Magnetic moments of YMn4Ni (Cmcm)

The starting structure is that of GdNiAl4 (Cmcm), with Al replaced by Mn, and Gd replaced by Y.

Method
VASP relaxed the atoms and the lattice in PBE, with PBE PAW potentials (Mn_pv, Ni_pv, Y_sv), a 520 eV cutoff, Gaussian smearing of 0.1 eV and 7×4×7 k-points along the computed cell's own vectors. The spins are collinear and spin–orbit coupling is left out, so no moment has an orbital part. An atom's moment is the part within a sphere round it, so the atoms' moments needn't add up to the cell's. In a test, such moments on V to Ni lay typically 0.2 to 0.4 μB from measured ordered moments. In a test, a search of spin orders like the one below ended with antiparallel spins for three in four known antiferromagnets, and with parallel ones for seven in eight ferromagnets.

Computing times, on virtual CPUs of a shared Intel Xeon server
Method | k-points | Work | Runs | Total CPU time
PBE (VASP) | 7×4×7 | 1 cell of 12 atoms, relaxed | 11 | 11 h
A total includes any relaxation, mostly from another method's geometry, and further runs for band edges, spin states, other properties or references, whose cells and meshes can differ.

A machine-learned potential finds that the relaxed structure, once disturbed, distorts and gains about 76 meV per atom or more. The PBE formation energy is against the pure elements, each relaxed by the same method, and has no fitted corrections. In a test on known compounds, such values lay typically 0.05 eV per atom from measured enthalpies, and over 0.18 in one case of ten.

Structure
The crystal is orthorhombic (Cmcm). Its 12-atom cell in JSON:
{"lattice_angstrom": [[4.0464, 0.0, 0.0], [0.0, 0.0, 6.3358], [2.0232, -7.4653, 0.0]], "species": ["Mn", "Mn", "Mn", "Mn", "Mn", "Mn", "Mn", "Mn", "Ni", "Ni", "Y", "Y"], "fractional": [[0.5, 0.0, 0.0], [0.5, 0.5, 0.0], [0.9343, 0.75, 0.1314], [0.0657, 0.25, 0.8686], [0.322, 0.9469, 0.3561], [0.678, 0.0531, 0.6439], [0.322, 0.5531, 0.3561], [0.678, 0.4469, 0.6439], [0.7759, 0.75, 0.4483], [0.2241, 0.25, 0.5517], [0.1282, 0.75, 0.7435], [0.8718, 0.25, 0.2565]]}

Spin moments in μB, in the same order of atoms:
PBE: −3.50 −3.50 3.32 3.32 3.07 3.07 3.07 3.07 0.69 0.69 −0.08 −0.08

Results
Property | Method and value
Net spin moment of the 12-atom cell | PBE gives 13.03 μB
Formation energy | PBE gives 0.168 eV/atom
Volume | PBE gives 15.95 Å³ per atom

In PBE the state given has antiparallel spins that don't cancel, and no gap or one of under 0.1 eV. Its spins started with sizes of 4 μB on Mn and 1.5 μB on Ni. The crystal was first relaxed from a start with parallel spins, and two other patterns of signs were then tried at that geometry. The lower lay 82 meV per atom of Mn or Ni below the first state, so it was relaxed in its turn and is the one given. The first had parallel spins, with a net moment of 27.18 μB for this cell. An order that wasn't tried may lie lower. The relaxation kept the symmetry of the atoms and their starting spins. Any distortions of under 0.02 Å were then averaged out.

As the formation energy is positive, the crystal is unstable against its elements in this method.